Relaxed structures: C9H5N

Biaxial strain was applied to C9H5N in the (001) plane. Positive strain is tensile. The atoms and the rest of the lattice relaxed, so that the only stress is the imposed one.

C9H5N (P-1), relaxed in r2SCAN+D3(BJ):
{"group": "P-1", "cell": {"a": 3.759, "b": 8.788, "c": 10.181, "alpha": 104.11, "beta": 93.36, "gamma": 92.45}, "sites": [["C", "2i", 0.0314, 0.7628, 0.7529], ["C", "2i", 0.0737, 0.2349, 0.1363], ["C", "2i", 0.1426, 0.757, 0.6282], ["C", "2i", 0.241, 0.7505, 0.5153], ["C", "2i", 0.3374, 0.874, 0.3282], ["C", "2i", 0.3526, 0.7436, 0.3843], ["C", "2i", 0.4189, 0.396, 0.8231], ["C", "2i", 0.447, 0.8599, 0.1986], ["C", "2i", 0.4796, 0.6054, 0.3056], ["H", "2i", 0.1823, 0.2412, 0.0414], ["H", "2i", 0.2395, 0.9831, 0.3844], ["H", "2i", 0.3217, 0.5021, 0.8859], ["H", "2i", 0.4377, 0.9594, 0.1531], ["H", "2i", 0.4963, 0.5017, 0.3444], ["N", "2i", 0.4331, 0.2718, 0.8769]]}

C9H5N (P-1), relaxed in rVV10:
{"group": "P-1", "cell": {"a": 3.772, "b": 8.734, "c": 10.204, "alpha": 103.74, "beta": 93.74, "gamma": 92.3}, "sites": [["C", "2i", 0.0323, 0.7634, 0.7533], ["C", "2i", 0.0725, 0.2336, 0.1353], ["C", "2i", 0.1427, 0.757, 0.6283], ["C", "2i", 0.2406, 0.7501, 0.515], ["C", "2i", 0.3351, 0.8751, 0.3267], ["C", "2i", 0.3515, 0.7432, 0.3838], ["C", "2i", 0.4192, 0.3977, 0.8235], ["C", "2i", 0.4442, 0.8613, 0.1968], ["C", "2i", 0.4793, 0.6037, 0.3055], ["H", "2i", 0.1826, 0.2404, 0.0406], ["H", "2i", 0.2364, 0.9853, 0.3824], ["H", "2i", 0.3217, 0.5049, 0.8859], ["H", "2i", 0.4336, 0.962, 0.1507], ["H", "2i", 0.4967, 0.4988, 0.345], ["N", "2i", 0.4344, 0.2718, 0.8784]]}

C9H5N (P-1), -1.5% biaxial strain in the (001) plane, relaxed in r2SCAN+D3(BJ):
{"group": "P-1", "cell": {"a": 3.701, "b": 8.663, "c": 10.237, "alpha": 102.83, "beta": 92.71, "gamma": 92.66}, "sites": [["C", "2i", 0.0343, 0.7622, 0.7489], ["C", "2i", 0.0703, 0.2352, 0.1402], ["C", "2i", 0.1449, 0.7562, 0.6243], ["C", "2i", 0.2429, 0.7497, 0.5115], ["C", "2i", 0.3371, 0.8752, 0.323], ["C", "2i", 0.354, 0.7431, 0.3807], ["C", "2i", 0.4188, 0.3971, 0.8249], ["C", "2i", 0.4451, 0.8613, 0.1934], ["C", "2i", 0.4815, 0.604, 0.3038], ["H", "2i", 0.1797, 0.2414, 0.0451], ["H", "2i", 0.239, 0.9851, 0.3778], ["H", "2i", 0.3215, 0.504, 0.8863], ["H", "2i", 0.4343, 0.9619, 0.1467], ["H", "2i", 0.4994, 0.4992, 0.3441], ["N", "2i", 0.4346, 0.2715, 0.8803]]}

C9H5N (P-1), -1.5% biaxial strain in the (001) plane, relaxed in rVV10:
{"group": "P-1", "cell": {"a": 3.715, "b": 8.603, "c": 10.263, "alpha": 102.7, "beta": 93.06, "gamma": 92.31}, "sites": [["C", "2i", 0.035, 0.7629, 0.7501], ["C", "2i", 0.0688, 0.2334, 0.1384], ["C", "2i", 0.1444, 0.7559, 0.625], ["C", "2i", 0.242, 0.7488, 0.5118], ["C", "2i", 0.3352, 0.8766, 0.323], ["C", "2i", 0.3524, 0.7425, 0.3808], ["C", "2i", 0.4189, 0.3991, 0.8253], ["C", "2i", 0.4435, 0.8634, 0.1934], ["C", "2i", 0.4806, 0.6017, 0.3036], ["H", "2i", 0.1792, 0.2399, 0.0433], ["H", "2i", 0.2363, 0.9878, 0.3781], ["H", "2i", 0.3213, 0.5073, 0.8869], ["H", "2i", 0.4321, 0.9657, 0.1469], ["H", "2i", 0.4987, 0.4951, 0.3437], ["N", "2i", 0.4349, 0.2711, 0.8809]]}

C9H5N (P-1), -0.75% biaxial strain in the (001) plane, relaxed in rVV10:
{"group": "P-1", "cell": {"a": 3.743, "b": 8.668, "c": 10.228, "alpha": 103.3, "beta": 93.39, "gamma": 92.31}, "sites": [["C", "2i", 0.0332, 0.7633, 0.7523], ["C", "2i", 0.0712, 0.2333, 0.1361], ["C", "2i", 0.1431, 0.7565, 0.6272], ["C", "2i", 0.241, 0.7495, 0.5138], ["C", "2i", 0.3349, 0.8758, 0.3253], ["C", "2i", 0.3518, 0.7428, 0.3826], ["C", "2i", 0.4189, 0.3985, 0.8244], ["C", "2i", 0.4439, 0.8623, 0.1954], ["C", "2i", 0.4799, 0.6026, 0.3047], ["H", "2i", 0.1815, 0.24, 0.0412], ["H", "2i", 0.236, 0.9865, 0.3808], ["H", "2i", 0.3213, 0.5063, 0.8865], ["H", "2i", 0.4328, 0.9638, 0.1492], ["H", "2i", 0.4977, 0.4968, 0.3444], ["N", "2i", 0.4346, 0.2716, 0.8795]]}

C9H5N (P-1), +0.75% biaxial strain in the (001) plane, relaxed in rVV10:
{"group": "P-1", "cell": {"a": 3.8, "b": 8.799, "c": 10.181, "alpha": 104.17, "beta": 94.06, "gamma": 92.31}, "sites": [["C", "2i", 0.0312, 0.7634, 0.7539], ["C", "2i", 0.074, 0.2339, 0.135], ["C", "2i", 0.142, 0.7574, 0.629], ["C", "2i", 0.2402, 0.7508, 0.5158], ["C", "2i", 0.3356, 0.8744, 0.3277], ["C", "2i", 0.3514, 0.7436, 0.3846], ["C", "2i", 0.4189, 0.397, 0.823], ["C", "2i", 0.4452, 0.8603, 0.1977], ["C", "2i", 0.479, 0.6048, 0.306], ["H", "2i", 0.1838, 0.2409, 0.0404], ["H", "2i", 0.2371, 0.984, 0.3835], ["H", "2i", 0.3214, 0.5036, 0.8855], ["H", "2i", 0.435, 0.9601, 0.1518], ["H", "2i", 0.496, 0.5007, 0.3452], ["N", "2i", 0.4337, 0.2722, 0.8777]]}

C9H5N (P-1), +1.5% biaxial strain in the (001) plane, relaxed in rVV10:
{"group": "P-1", "cell": {"a": 3.828, "b": 8.865, "c": 10.149, "alpha": 104.65, "beta": 94.32, "gamma": 92.31}, "sites": [["C", "2i", 0.0296, 0.7635, 0.755], ["C", "2i", 0.076, 0.2343, 0.1339], ["C", "2i", 0.141, 0.7579, 0.6302], ["C", "2i", 0.2395, 0.7515, 0.5169], ["C", "2i", 0.3357, 0.8737, 0.3289], ["C", "2i", 0.351, 0.744, 0.3855], ["C", "2i", 0.4185, 0.3963, 0.8226], ["C", "2i", 0.4459, 0.8593, 0.1988], ["C", "2i", 0.4787, 0.6059, 0.3066], ["H", "2i", 0.1856, 0.2414, 0.0394], ["H", "2i", 0.2371, 0.9827, 0.385], ["H", "2i", 0.3208, 0.5024, 0.8854], ["H", "2i", 0.4361, 0.9583, 0.153], ["H", "2i", 0.4953, 0.5026, 0.3456], ["N", "2i", 0.4327, 0.2725, 0.877]]}

C9H5N (P-1), +1.5% biaxial strain in the (001) plane, other dimensions held, relaxed in rVV10:
{"group": "P-1", "cell": {"a": 3.828, "b": 8.865, "c": 10.214, "alpha": 103.94, "beta": 93.77, "gamma": 92.31}, "sites": [["C", "2i", 0.0263, 0.7626, 0.7539], ["C", "2i", 0.0788, 0.2353, 0.1353], ["C", "2i", 0.1374, 0.7572, 0.6295], ["C", "2i", 0.2357, 0.7511, 0.5166], ["C", "2i", 0.3364, 0.8741, 0.329], ["C", "2i", 0.3478, 0.744, 0.3859], ["C", "2i", 0.4231, 0.3958, 0.8208], ["C", "2i", 0.4477, 0.8601, 0.1997], ["C", "2i", 0.4729, 0.6059, 0.3076], ["H", "2i", 0.1867, 0.242, 0.0406], ["H", "2i", 0.24, 0.9832, 0.3845], ["H", "2i", 0.3273, 0.5019, 0.8829], ["H", "2i", 0.4408, 0.9595, 0.154], ["H", "2i", 0.4865, 0.5022, 0.3467], ["N", "2i", 0.4333, 0.2717, 0.8754]]}
